Relaxed structures: CsAu

In CsAu, every Cs atom was replaced by Na, K or Rb. Each began in the structure of CsAu, and the atoms and the lattice relaxed within its symmetry.

CsAu (P-6m2), relaxed in HSE06 (VASP):
{"group": "P-6m2", "cell": {"a": 5.068, "c": 4.565}, "sites": [["Au", "1d", "1/3", "2/3", 0.5], ["Cs", "1a", 0, 0, 0]]}

CsAu (P-6m2), relaxed in PBEsol (Quantum ESPRESSO):
{"group": "P-6m2", "cell": {"a": 4.843, "c": 4.33}, "sites": [["Au", "1d", "1/3", "2/3", 0.5], ["Cs", "1a", 0, 0, 0]]}

CsAu (P-6m2), relaxed in r2SCAN (VASP):
{"group": "P-6m2", "cell": {"a": 4.945, "c": 4.481}, "sites": [["Au", "1d", "1/3", "2/3", 0.5], ["Cs", "1a", 0, 0, 0]]}

CsAu (P-6m2), relaxed in MS1 (VASP):
{"group": "P-6m2", "cell": {"a": 5.063, "c": 4.561}, "sites": [["Au", "1d", "1/3", "2/3", 0.5], ["Cs", "1a", 0, 0, 0]]}

CsAu (P-6m2), relaxed in LDA (SIESTA):
{"group": "P-6m2", "cell": {"a": 4.601, "c": 4.343}, "sites": [["Au", "1d", "1/3", "2/3", 0.5], ["Cs", "1a", 0, 0, 0]]}

KAu (P-6m2), relaxed in HSE06 (VASP):
{"group": "P-6m2", "cell": {"a": 4.666, "c": 4.217}, "sites": [["Au", "1d", "1/3", "2/3", 0.5], ["K", "1a", 0, 0, 0]]}

KAu (P-6m2), relaxed in PBEsol (Quantum ESPRESSO):
{"group": "P-6m2", "cell": {"a": 4.494, "c": 4.06}, "sites": [["Au", "1d", "1/3", "2/3", 0.5], ["K", "1a", 0, 0, 0]]}

KAu (P-6m2), relaxed in r2SCAN (VASP):
{"group": "P-6m2", "cell": {"a": 4.527, "c": 4.135}, "sites": [["Au", "1d", "1/3", "2/3", 0.5], ["K", "1a", 0, 0, 0]]}

KAu (P-6m2), relaxed in MS1 (VASP):
{"group": "P-6m2", "cell": {"a": 4.649, "c": 4.19}, "sites": [["Au", "1d", "1/3", "2/3", 0.5], ["K", "1a", 0, 0, 0]]}

KAu (P-6m2), relaxed in LDA (SIESTA):
{"group": "P-6m2", "cell": {"a": 4.223, "c": 4.1}, "sites": [["Au", "1d", "1/3", "2/3", 0.5], ["K", "1a", 0, 0, 0]]}

RbAu (P-6m2), relaxed in HSE06 (VASP):
{"group": "P-6m2", "cell": {"a": 4.866, "c": 4.392}, "sites": [["Au", "1d", "1/3", "2/3", 0.5], ["Rb", "1a", 0, 0, 0]]}

RbAu (P-6m2), relaxed in PBEsol (Quantum ESPRESSO):
{"group": "P-6m2", "cell": {"a": 4.68, "c": 4.209}, "sites": [["Au", "1d", "1/3", "2/3", 0.5], ["Rb", "1a", 0, 0, 0]]}

RbAu (P-6m2), relaxed in r2SCAN (VASP):
{"group": "P-6m2", "cell": {"a": 4.731, "c": 4.305}, "sites": [["Au", "1d", "1/3", "2/3", 0.5], ["Rb", "1a", 0, 0, 0]]}

RbAu (P-6m2), relaxed in MS1 (VASP):
{"group": "P-6m2", "cell": {"a": 4.857, "c": 4.378}, "sites": [["Au", "1d", "1/3", "2/3", 0.5], ["Rb", "1a", 0, 0, 0]]}

RbAu (P-6m2), relaxed in LDA (SIESTA):
{"group": "P-6m2", "cell": {"a": 4.438, "c": 4.213}, "sites": [["Au", "1d", "1/3", "2/3", 0.5], ["Rb", "1a", 0, 0, 0]]}

RbAu (P-6m2), held on the lattice of CsAu, relaxed in HSE06 (VASP):
{"group": "P-6m2", "cell": {"a": 5.068, "c": 4.565}, "sites": [["Au", "1d", "1/3", "2/3", 0.5], ["Rb", "1a", 0, 0, 0]]}

RbAu (P-6m2), held on the lattice of CsAu, relaxed in PBEsol (Quantum ESPRESSO):
{"group": "P-6m2", "cell": {"a": 4.843, "c": 4.33}, "sites": [["Au", "1d", "1/3", "2/3", 0.5], ["Rb", "1a", 0, 0, 0]]}

RbAu (P-6m2), held on the lattice of CsAu, relaxed in r2SCAN (VASP):
{"group": "P-6m2", "cell": {"a": 4.945, "c": 4.481}, "sites": [["Au", "1d", "1/3", "2/3", 0.5], ["Rb", "1a", 0, 0, 0]]}

RbAu (P-6m2), held on the lattice of CsAu, relaxed in MS1 (VASP):
{"group": "P-6m2", "cell": {"a": 5.063, "c": 4.561}, "sites": [["Au", "1d", "1/3", "2/3", 0.5], ["Rb", "1a", 0, 0, 0]]}

RbAu (P-6m2), held on the lattice of CsAu, relaxed in LDA (SIESTA):
{"group": "P-6m2", "cell": {"a": 4.6, "c": 4.343}, "sites": [["Au", "1d", "1/3", "2/3", 0.5], ["Rb", "1a", 0, 0, 0]]}
